Relaxed structures: TiSnS4

In a sheet of TiSnS4, every Ti atom was replaced by Zr, Nb, Mo or Hf. Each began in the structure of TiSnS4, and the atoms and the in-plane lattice relaxed within its symmetry.

A sheet of TiSnS4, relaxed in LDA (GPAW):
6
Lattice="6.1598 0 0 0 3.4533 0 0 0 15.8942" pbc="T T F"
S 4.188 0 6.502
S 0.923 1.727 6.539
Ti 0 0 7.947
Sn 3.08 1.727 7.947
S 1.972 0 9.392
S 5.236 1.727 9.355

A sheet of ZrSnS4, relaxed in LDA (GPAW):
6
Lattice="6.3193 0 0 0 3.5943 0 0 0 15.9902" pbc="T T F"
S 4.182 0 6.54
S 1.008 1.797 6.537
Zr 0 0 7.995
Sn 3.16 1.797 7.995
S 2.137 0 9.45
S 5.312 1.797 9.453

A sheet of NbSnS4, unstable to distortion according to a learned potential, relaxed in LDA (GPAW):
6
Lattice="6.359 0 0 0 3.4576 0 0 0 15.9669" pbc="T T F"
S 4.385 0 6.546
S 1.007 1.729 6.554
Nb 0 0 7.983
Sn 3.179 1.729 7.983
S 1.974 0 9.421
S 5.352 1.729 9.413

A sheet of MoSnS4, unstable to distortion according to a learned potential, relaxed in LDA (GPAW):
6
Lattice="6.3752 0 0 0 3.378 0 0 0 15.9494" pbc="T T F"
S 4.49 0 6.553
S 1.013 1.689 6.578
Mo 0 0 7.975
Sn 3.188 1.689 7.975
S 1.885 0 9.397
S 5.362 1.689 9.372

A sheet of HfSnS4, relaxed in LDA (GPAW):
6
Lattice="6.2894 0 0 0 3.5795 0 0 0 15.9843" pbc="T T F"
S 4.181 0 6.54
S 0.995 1.79 6.538
Hf 0 0 7.992
Sn 3.145 1.79 7.992
S 2.108 0 9.445
S 5.294 1.79 9.446

A sheet of HfSnS4, held on the lattice of TiSnS4, relaxed in LDA (GPAW):
6
Lattice="6.1599 0 0 0 3.4534 0 0 0 15.8942" pbc="T T F"
S 0.984 1.727 6.445
S 4.107 0 6.451
Hf 0 0 7.947
Sn 3.08 1.727 7.947
S 2.053 0 9.443
S 5.176 1.727 9.45
